Crystal record: La2FeIn6Sn2 (P4/mmm)

The starting structure is that of Sm2CoIn8 (P4/mmm), with Co replaced by Fe, Sm replaced by La, and the In on one of its sites replaced by Sn.

VASP relaxed the atoms and the lattice in PBE, with PBE PAW potentials (Fe_pv, In_d, Sn_d, La), a 520 eV cutoff, Gaussian smearing of 0.1 eV and 4×4×2 k-points along the computed cell's own vectors. The spins are collinear and spin–orbit coupling is left out, so no moment has an orbital part. An atom's moment is the part within a sphere round it, so the atoms' moments needn't add up to the cell's. In a test, such moments on V to Ni lay typically 0.2 to 0.4 μB from measured ordered moments. In a test, a search of spin orders like the one below ended with antiparallel spins for three in four known antiferromagnets, and with parallel ones for seven in eight ferromagnets.

Computing times, on virtual CPUs of a shared Intel Xeon server
Method | k-points | Work | Runs | Total CPU time
PBE (VASP) | 4×4×2 | 1 cell of 22 atoms, relaxed | 11 | 17 h
A total includes any relaxation, mostly from another method's geometry, and further runs for band edges, spin states, other properties or references, whose cells and meshes can differ.

The PBE formation energy is against the pure elements, each relaxed by the same method, and has no fitted corrections. In a test on known compounds, such values lay typically 0.05 eV per atom from measured enthalpies, and over 0.18 in one case of ten. It doesn't show whether the crystal is stable against other compounds.

Property | Method and value
Net spin moment of the 22-atom cell | PBE gives 0.00 μB
Formation energy | PBE gives −0.348 eV/atom
Volume | PBE gives 25.71 Å³ per atom

In PBE the state given has antiparallel spins that cancel, and no gap or one of under 0.1 eV. Its spins started with sizes of 3 μB on Fe. The cell was doubled to hold this order. The crystal was first relaxed from a start with parallel spins, and two other patterns of signs were then tried at that geometry. The lower lay 107 meV per atom of Fe below the first state, so it was relaxed in its turn and is the one given. The first had parallel spins, with a net moment of 2.79 μB for this cell. An order that wasn't tried may lie lower. The relaxation kept the symmetry of the atoms and their starting spins. Any distortions of under 0.02 Å were then averaged out.

The crystal is tetragonal (P4/mmm). Its 22-atom cell in POSCAR format:
La2FeIn6Sn2
1.0
-4.7681 -4.7681 0
-4.7681 4.7681 0
0 0 -12.439
Fe In Sn La
2 12 4 4
Direct
0 0 0
0.5 0.5 0
0.75 0.75 0.1174
0.75 0.25 0.1174
0.75 0.75 0.8826
0.75 0.25 0.8826
0.5 0 0.3033
0.5 0 0.6967
0.25 0.25 0.1174
0.25 0.75 0.1174
0.25 0.25 0.8826
0.25 0.75 0.8826
0 0.5 0.3033
0 0.5 0.6967
0.75 0.75 0.5
0.75 0.25 0.5
0.25 0.25 0.5
0.25 0.75 0.5
0 0 0.3119
0 0 0.6881
0.5 0.5 0.3119
0.5 0.5 0.6881

Spin moments in μB, in the same order of atoms:
PBE: 2.18 −2.18 0.00 0.00 0.00 0.00 0.00 0.00 0.00 0.00 0.00 0.00 0.00 0.00 0.00 0.00 0.00 0.00 0.00 0.00 0.00 0.00